Relaxed structures: YCuS2

Films of YCuS2 with (11-20) faces were cut to different thicknesses. Each has the bulk's composition, and bare surfaces. Indices refer to the conventional cell of the ordered crystal (P3m1). The in-plane lattice was held at the bulk's, and all atoms relaxed.

YCuS2 (P3m1), relaxed in r2SCAN (VASP):
{"group": "P3m1", "cell": {"a": 3.909, "c": 6.117}, "sites": [["Cu", "1b", "1/3", "2/3", 0.3918], ["S", "1b", "1/3", "2/3", 0.7655], ["S", "1c", "2/3", "1/3", 0.2726], ["Y", "1a", 0, 0, 0.9997]]}

YCuS2 (P3m1), relaxed in HSE06 (VASP):
{"group": "P3m1", "cell": {"a": 3.922, "c": 6.15}, "sites": [["Cu", "1b", "1/3", "2/3", 0.3951], ["S", "1b", "1/3", "2/3", 0.7697], ["S", "1c", "2/3", "1/3", 0.266], ["Y", "1a", 0, 0, 0.9988]]}

The (11-20) surface of YCuS2 (P3m1), 3.9 Å film, relaxed in r2SCAN (VASP):
8
Lattice="6.1166 0 0 0 6.7719 0 0 0 14.9335" pbc="T T F"
S 1.474 1.395 6.206
S 4.537 5.57 6.544
Y 0.122 3.551 6.922
Cu 3.473 0.771 6.982
Y 0.122 0.165 8.011
Cu 3.473 4.157 7.951
S 4.537 2.184 8.389
S 1.474 4.781 8.727

The (11-20) surface of YCuS2 (P3m1), 3.9 Å film, relaxed in PBEsol (VASP):
8
Lattice="6.0394 0 0 0 6.6911 0 0 0 14.9335" pbc="T T F"
S 1.451 1.354 6.2
S 4.478 5.517 6.536
Y 0.123 3.51 6.914
Cu 3.432 0.771 7.002
Cu 3.432 4.117 7.932
Y 0.123 0.164 8.02
S 4.478 2.171 8.397
S 1.451 4.7 8.734

The (11-20) surface of YCuS2 (P3m1), 3.9 Å film, relaxed in HSE06 (VASP):
8
Lattice="6.1511 0 0 0 6.7947 0 0 0 14.9335" pbc="T T F"
S 1.461 1.425 6.202
S 4.595 5.57 6.537
Cu 3.481 0.77 6.96
Y 0.122 3.56 6.954
Y 0.122 0.163 7.979
Cu 3.481 4.167 7.974
S 4.595 2.172 8.397
S 1.461 4.822 8.732

The (11-20) surface of YCuS2 (P3m1), 5.8 Å film, relaxed in r2SCAN (VASP):
12
Lattice="6.1166 0 0 0 6.7719 0 0 0 16.867" pbc="T T F"
S 1.42 1.336 6.338
S 4.633 5.658 6.504
Y 6.095 3.463 6.62
Cu 3.4 0.661 7.058
Y 0.138 0.104 8.433
S 4.496 2.317 8.433
S 1.512 4.537 8.433
Cu 3.81 4.664 8.433
Cu 3.4 0.661 9.809
Y 6.095 3.463 10.247
S 4.633 5.658 10.363
S 1.42 1.336 10.529

The (11-20) surface of YCuS2 (P3m1), 5.8 Å film, relaxed in PBEsol (VASP):
12
Lattice="6.0394 0 0 0 6.6911 0 0 0 16.867" pbc="T T F"
S 1.402 1.307 6.349
S 4.575 5.599 6.504
Y 6.007 3.415 6.637
Cu 3.369 0.667 7.093
Y 0.129 0.097 8.433
S 4.414 2.3 8.433
S 1.501 4.469 8.433
Cu 3.781 4.614 8.433
Cu 3.369 0.667 9.774
Y 6.007 3.415 10.23
S 4.575 5.599 10.362
S 1.402 1.307 10.518

The (11-20) surface of YCuS2 (P3m1), 7.7 Å film, relaxed in r2SCAN (VASP):
16
Lattice="6.1166 0 0 0 6.7719 0 0 0 18.8004" pbc="T T F"
S 1.414 1.325 6.265
S 4.534 5.611 6.528
Y 6.096 3.459 6.688
Cu 3.43 0.746 7.018
Y 0.104 0.091 8.221
S 4.497 2.268 8.415
Cu 3.768 4.518 8.4
S 1.485 4.555 8.454
S 1.485 1.169 10.346
Cu 3.768 1.132 10.401
S 4.497 5.654 10.385
Y 0.104 3.477 10.58
Cu 3.43 4.132 11.783
Y 6.096 0.073 12.112
S 4.534 2.225 12.272
S 1.414 4.711 12.535

The (11-20) surface of YCuS2 (P3m1), 7.7 Å film, relaxed in PBEsol (VASP):
16
Lattice="6.0394 0 0 0 6.6911 0 0 0 18.8004" pbc="T T F"
S 1.394 1.293 6.301
S 4.472 5.549 6.537
Y 6.015 3.414 6.715
Cu 3.39 0.736 7.066
Y 0.087 0.083 8.251
S 4.422 2.252 8.432
Cu 3.748 4.481 8.42
S 1.48 4.495 8.458
S 1.48 1.15 10.342
Cu 3.748 1.136 10.381
S 4.422 5.597 10.369
Y 0.087 3.429 10.549
Cu 3.39 4.081 11.735
Y 6.015 0.068 12.086
S 4.472 2.203 12.263
S 1.394 4.639 12.499

The (11-20) surface of YCuS2 (P3m1), 7.7 Å film, relaxed in HSE06 (VASP):
16
Lattice="6.1511 0 0 0 6.7947 0 0 0 18.8004" pbc="T T F"
S 1.387 1.334 6.249
S 4.608 5.621 6.499
Y 0 3.476 6.706
Cu 3.433 0.733 6.951
Y 0.1 0.097 8.204
Cu 3.765 4.531 8.35
S 4.555 2.271 8.406
S 1.472 4.587 8.477
S 1.472 1.189 10.323
S 4.555 5.668 10.395
Cu 3.765 1.133 10.451
Y 0.1 3.494 10.596
Cu 3.433 4.131 11.849
Y 0 0.078 12.094
S 4.608 2.224 12.301
S 1.387 4.731 12.552
